Relaxed structures: InGaP2

In InGaP2, every In atom was replaced by Al or Sb. Each began in the structure of InGaP2, and the atoms and the lattice relaxed within its symmetry.

SbGaP2 (P3m1), unstable to distortion according to a learned potential, relaxed in PBE (VASP):
{"group": "P3m1", "cell": {"a": 3.847, "c": 8.464}, "sites": [["Ga", "1a", 0, 0, 0.0119], ["P", "1a", 0, 0, 0.3181], ["P", "1b", "1/3", "2/3", 0.9333], ["Sb", "1b", "1/3", "2/3", 0.4846]]}
